Crystal record: Au5Al2 (C2/c)

This crystal was built from Ag5Al2 (C2/c) by replacing Ag by Cd, then replacing Cd by Au.

The geometry is from r2SCAN (VASP, 450 eV cutoff) under symmetry constraints. Values from PBEsol (VASP) follow a separate relaxation.

Computing times, on virtual CPUs of a shared AMD EPYC server
Method | k-points | One run
r2SCAN (VASP) | 6×6×4 | 3.8 min on 8 CPUs
PBEsol (VASP) | 6×6×4 | 4.7 min on 2 CPUs
MGGAC (VASP) | 6×6×4 | 7.8 min on 8 CPUs
SCAN (VASP) | 6×6×4 | 6 min on 12 CPUs
One run is the wall time to compute the 14-atom cell from scratch, at fixed geometry with those k-points, plus any analysis of its bands, orbitals and charges, which differs between methods.

Optical values are for the mean permittivity over polarisations, from direct transitions, broadened by 0.1 eV or more, and lack excitons, local fields and phonons. They have a k-mesh of their own (8×8×6), which can leave them a few per cent off. Free electrons have Gaussian fillings of 0.2 eV here, and an assumed damping of 0.1 eV. In tests on known metals, the reflectance of orange or red light was typically 5 points off, but up to 30 in coloured ones such as copper and gold. In tests on known crystals, the index and extinction at 193 nm were typically 0.1 off, and at times 0.6. The density of states is a broadened average over interpolated bands, and can be 20% or more from the value at the Fermi level itself.

The crystal is monoclinic (C2/c). Its primitive cell in extended XYZ format, in Å:
14
Lattice="6.2935 -2.5782 0.0182 6.2935 2.5782 0.0182 -0.5113 0 7.2999" pbc="T T T"
Al 7.337 -0.856 0.699
Al 4.739 0.856 6.638
Al 4.994 -0.856 2.988
Al 7.081 0.856 4.348
Au 5.91 -1.349 5.493
Au 6.166 1.349 1.843
Au 7.529 -1.632 3.25
Au 4.547 1.632 4.086
Au 4.802 -1.632 0.436
Au 7.273 1.632 6.9
Au 8.696 -0.75 6.016
Au 3.38 0.75 1.32
Au 3.125 -0.75 4.97
Au 8.951 0.75 2.366

Formation energy (eV/atom): r2SCAN gives −0.261, PBEsol gives −0.293
Volume per atom (Å³): r2SCAN gives 16.92, PBEsol gives 16.45
Reflectance at 589 nm (%): r2SCAN gives 67.8, PBEsol gives 65.4
Refractive index at 589 nm: r2SCAN gives 2.20, PBEsol gives 2.22
Extinction coefficient at 193 nm: r2SCAN gives 1.53, PBEsol gives 1.60
Density of states within 0.4 eV of E_F (states/eV per atom): r2SCAN gives 0.26, PBEsol gives 0.27

It has no band gap in r2SCAN, and the states at the Fermi level are mainly Au d and Au p. The machine-learned potential PET-MAD-S 1.6 has no result, as it relaxes the parent to another structure.